Monoclinic IrSi2 from first principles

IrSi2 was built from IrGe2 (C2/m) by replacing Ge by Si.

Method
Structure relaxed by r2SCAN in the program VASP. Relaxed separately: PBEsol (VASP) and the machine-learned potential MACE-MPA-0.

Computing times, on virtual CPUs of a shared AMD EPYC server
Method | k-points | One run
r2SCAN (VASP) | 11×11×6 | 3.6 min on 4 CPUs
PBEsol (VASP) | 11×11×6 | 4.7 min on 1 CPU
TM (VASP) | 11×11×6 | 5.2 min on 2 CPUs
MACE-MPA-0 | n/a | under 1 s on 1 CPU
One run is the wall time to compute the 6-atom cell from scratch, at fixed geometry with those k-points, plus any analysis of its bands, orbitals and charges, which differs between methods.

A machine-learned potential finds that this structure, once disturbed, distorts and gains at least 15 meV per atom. The density of states is a broadened average over interpolated bands, and can be 20% or more from the value at the Fermi level itself.

Structure
The crystal is monoclinic (C2/m). Its primitive cell in fractional coordinates:
a, b, c = 4.461, 4.461, 7.164 Å; α, β, γ = 117.5°, 117.5°, 46.17°
Si 0.1564 0.1564 0.5453
Si 0.8436 0.8436 0.4547
Si 0.4025 0.4025 0.1012
Si 0.5975 0.5975 0.8988
Ir 0.1591 0.1591 0.2033
Ir 0.8409 0.8409 0.7967

Properties
Property | r2SCAN | PBEsol | MACE-MPA-0
Formation energy (eV/atom) | −0.497 | −0.562 | −0.456
Volume per atom (Å³) | 14.83 | 14.69 | 14.73
Bulk modulus (GPa) | n/a | n/a | 172
Density of states at E_F (states/eV per atom) | 0.28 | 0.30 | n/a

It has no band gap in r2SCAN, and the states at the Fermi level are mainly Ir d and Si p.

Stability
At 0 K, MACE-MPA-0 finds it unstable, with imaginary vibration in a supercell of 48 atoms (down to 108i cm⁻¹).